Relaxed structures: ZrSiC2

In ZrSiC2, every Si atom was replaced by Ge or Hf. Each began in the structure of ZrSiC2, and the atoms and the lattice relaxed within its symmetry.

ZrSiC2 (P3m1), relaxed in PBEsol (GPAW):
{"group": "P3m1", "cell": {"a": 3.369, "c": 5.348}, "sites": [["C", "1b", "1/3", "2/3", 0.8492], ["C", "1c", "2/3", "1/3", 0.4111], ["Si", "1b", "1/3", "2/3", 0.5016], ["Zr", "1c", "2/3", "1/3", 0.9881]]}

ZrSiC2 (P3m1), relaxed in AM05 (Quantum ESPRESSO):
{"group": "P3m1", "cell": {"a": 3.369, "c": 5.362}, "sites": [["C", "1b", "1/3", "2/3", 0.8482], ["C", "1c", "2/3", "1/3", 0.4114], ["Si", "1b", "1/3", "2/3", 0.5018], ["Zr", "1c", "2/3", "1/3", 0.9885]]}

ZrGeC2 (P3m1), relaxed in AM05 (Quantum ESPRESSO):
{"group": "P3m1", "cell": {"a": 3.441, "c": 5.502}, "sites": [["C", "1b", "1/3", "2/3", 0.8595], ["C", "1c", "2/3", "1/3", 0.399], ["Ge", "1b", "1/3", "2/3", 0.5016], ["Zr", "1c", "2/3", "1/3", 0.9899]]}

ZrHfC2 (P-6m2), relaxed in PBEsol (GPAW):
{"group": "P-6m2", "cell": {"a": 3.838, "c": 4.636}, "sites": [["C", "1b", 0, 0, 0.5], ["C", "1c", "1/3", "2/3", 0], ["Hf", "1a", 0, 0, 0], ["Zr", "1d", "1/3", "2/3", 0.5]]}

ZrHfC2 (P-6m2), relaxed in AM05 (Quantum ESPRESSO):
{"group": "P-6m2", "cell": {"a": 3.839, "c": 4.633}, "sites": [["C", "1b", 0, 0, 0.5], ["C", "1c", "1/3", "2/3", 0], ["Hf", "1a", 0, 0, 0], ["Zr", "1d", "1/3", "2/3", 0.5]]}

ZrGeC2 (P3m1), held on the lattice of ZrSiC2, relaxed in PBEsol (GPAW):
{"group": "P3m1", "cell": {"a": 3.368, "c": 5.35}, "sites": [["C", "1b", "1/3", "2/3", 0.8604], ["C", "1c", "2/3", "1/3", 0.4014], ["Ge", "1b", "1/3", "2/3", 0.4979], ["Zr", "1c", "2/3", "1/3", 0.9903]]}

ZrGeC2 (P3m1), held on the lattice of ZrSiC2, relaxed in AM05 (Quantum ESPRESSO):
{"group": "P3m1", "cell": {"a": 3.368, "c": 5.364}, "sites": [["C", "1b", "1/3", "2/3", 0.8581], ["C", "1c", "2/3", "1/3", 0.4023], ["Ge", "1b", "1/3", "2/3", 0.4983], ["Zr", "1c", "2/3", "1/3", 0.9912]]}
